Relaxed structures: La4N2SSe2

Films of La4N2SSe2 with (010) faces were cut to different thicknesses. Each has the bulk's composition, and bare surfaces. Indices refer to the conventional cell of the ordered crystal (C2/m). The in-plane lattice was held at the bulk's, and all atoms relaxed.

La4N2SSe2 (C2/m), relaxed in PBEsol (Quantum ESPRESSO):
{"group": "C2/m", "cell": {"a": 15.279, "b": 4.02, "c": 7.358, "beta": 110.64}, "sites": [["La", "4i", 0.0326, 0.5, 0.7536], ["La", "4i", 0.2137, 0, 0.1715], ["N", "4i", 0.1719, 0.5, 0.9812], ["S", "2a", 0, 0, 0], ["Se", "4i", 0.1267, 0, 0.5367]]}

The (010) surface of La4N2SSe2 (C2/m), 4.0 Å film, relaxed in r2SCAN (VASP):
18
Lattice="14.7784 -0.0275 0 -1.05 7.3547 0 0 0 15.0114" pbc="T T F"
La 0.691 2.055 5.666
La 13.038 5.272 5.666
Se 12.365 2.418 5.988
Se 1.363 4.909 5.988
N 2.662 1.715 6.298
N 11.067 5.613 6.298
La 3.928 3.53 7.139
La 9.8 3.797 7.139
S 6.864 3.664 7.375
S 0 0 7.636
La 2.936 0.134 7.872
La 10.792 7.194 7.872
N 4.203 1.949 8.713
N 9.526 5.378 8.713
Se 9.277 1.218 9.024
Se 4.451 6.109 9.024
La 6.173 1.609 9.346
La 7.555 5.718 9.346

The (010) surface of La4N2SSe2 (C2/m), 4.0 Å film, relaxed in PBEsol (Quantum ESPRESSO):
18
Lattice="14.4342 0.0064 0 -1.0088 7.289 0 0 0 15.0114" pbc="T T F"
La 0.685 2.034 5.595
La 12.74 5.261 5.595
Se 12.092 2.44 5.997
Se 1.333 4.855 5.997
N 2.633 1.716 6.284
N 10.793 5.579 6.284
La 3.841 3.515 7.169
La 9.584 3.781 7.169
S 0 0 7.525
S 6.713 3.648 7.486
La 2.871 0.133 7.842
La 10.554 7.162 7.842
N 4.08 1.931 8.727
N 9.345 5.364 8.727
Se 9.055 1.214 9.014
Se 4.371 6.081 9.014
La 6.027 1.614 9.416
La 7.398 5.682 9.416

The (010) surface of La4N2SSe2 (C2/m), 6.0 Å film, relaxed in r2SCAN (VASP):
27
Lattice="14.7784 -0.0275 0 -1.05 7.3547 0 0 0 17.0228" pbc="T T F"
S 6.864 3.664 6.421
N 2.36 1.676 6.527
N 11.368 5.651 6.527
La 0.436 2.119 6.568
La 4.031 3.471 6.611
La 9.698 3.856 6.611
La 13.292 5.208 6.568
Se 9.316 0.787 6.683
Se 4.413 6.54 6.683
S 0 0 8.511
La 3.302 0.316 8.511
La 6.856 1.627 8.511
N 4.583 2.417 8.511
Se 12.455 2.99 8.511
Se 1.273 4.337 8.511
N 9.146 4.91 8.511
La 6.872 5.7 8.511
La 10.426 7.011 8.511
Se 9.316 0.787 10.34
Se 4.413 6.54 10.34
La 4.031 3.471 10.412
La 9.698 3.856 10.412
N 2.36 1.676 10.496
La 0.436 2.119 10.454
La 13.292 5.208 10.454
N 11.368 5.651 10.496
S 6.864 3.664 10.602

The (010) surface of La4N2SSe2 (C2/m), 6.0 Å film, relaxed in PBEsol (Quantum ESPRESSO):
27
Lattice="14.4342 0.0064 0 -1.0088 7.289 0 0 0 17.0228" pbc="T T F"
S 6.713 3.648 6.448
N 2.272 1.67 6.563
La 0.329 2.069 6.583
La 3.898 3.46 6.627
La 9.527 3.835 6.627
La 13.096 5.226 6.583
N 11.153 5.626 6.563
Se 9.104 0.801 6.722
Se 4.322 6.494 6.722
S 0 0 8.511
La 3.17 0.347 8.511
La 6.703 1.63 8.511
N 4.448 2.414 8.511
Se 12.203 3.017 8.511
Se 1.222 4.278 8.511
N 8.977 4.881 8.511
La 6.722 5.665 8.511
La 10.255 6.948 8.511
Se 9.104 0.801 10.301
Se 4.322 6.494 10.301
La 0.329 2.069 10.44
La 3.898 3.46 10.396
La 9.527 3.835 10.396
La 13.096 5.226 10.44
N 2.272 1.67 10.46
N 11.153 5.626 10.46
S 6.713 3.648 10.575

The (010) surface of La4N2SSe2 (C2/m), 8.0 Å film, relaxed in r2SCAN (VASP):
36
Lattice="14.7784 -0.0275 0 -1.05 7.3547 0 0 0 19.0342" pbc="T T F"
La 0.411 2.083 6.41
La 13.317 5.244 6.41
N 2.406 1.669 6.454
S 6.864 3.664 6.463
N 11.322 5.658 6.454
La 3.92 3.509 6.731
La 9.809 3.818 6.731
Se 9.217 0.755 7.054
Se 4.511 6.572 7.054
Se 12.502 2.934 8.073
Se 1.226 4.394 8.073
S 0 0 8.276
La 3.113 0.347 8.35
La 10.616 6.98 8.35
La 6.684 1.66 8.477
La 7.044 5.667 8.477
N 4.518 2.372 8.555
N 9.21 4.956 8.555
N 2.346 1.292 10.479
N 11.383 6.035 10.479
La 0.18 2.003 10.557
La 13.548 5.324 10.557
La 3.752 3.317 10.684
La 9.977 4.01 10.684
S 6.864 3.664 10.758
Se 9.14 0.702 10.961
Se 4.588 6.625 10.961
Se 12.426 2.881 11.98
Se 1.303 4.446 11.98
La 2.944 0.154 12.303
La 10.784 7.173 12.303
S 0 0 12.572
La 6.453 1.581 12.624
N 4.458 1.995 12.58
N 9.271 5.332 12.58
La 7.275 5.747 12.624

The (010) surface of La4N2SSe2 (C2/m), 8.0 Å film, relaxed in PBEsol (Quantum ESPRESSO):
36
Lattice="14.4342 0.0064 0 -1.0088 7.289 0 0 0 19.0342" pbc="T T F"
N 2.326 1.669 6.505
La 0.334 2.063 6.482
S 6.713 3.648 6.491
La 13.091 5.232 6.482
N 11.099 5.627 6.505
La 3.818 3.49 6.749
La 9.608 3.805 6.749
Se 9.013 0.761 7.013
Se 4.412 6.534 7.013
Se 12.218 2.969 8.189
Se 1.207 4.326 8.189
S 0 0 8.317
La 3.045 0.35 8.378
La 10.381 6.945 8.378
La 6.573 1.655 8.479
La 6.852 5.641 8.479
N 4.416 2.355 8.556
N 9.009 4.94 8.556
N 2.297 1.293 10.478
N 11.129 6.003 10.478
La 0.14 1.993 10.555
La 13.286 5.303 10.555
La 3.668 3.298 10.656
S 6.713 3.648 10.717
La 9.757 3.998 10.656
Se 8.929 0.685 10.845
Se 4.497 6.61 10.845
Se 12.134 2.893 12.021
Se 1.292 4.402 12.021
La 2.895 0.158 12.286
La 10.53 7.138 12.286
S 0 0 12.543
N 4.386 1.979 12.529
N 9.039 5.316 12.529
La 6.379 1.584 12.552
La 7.047 5.711 12.552
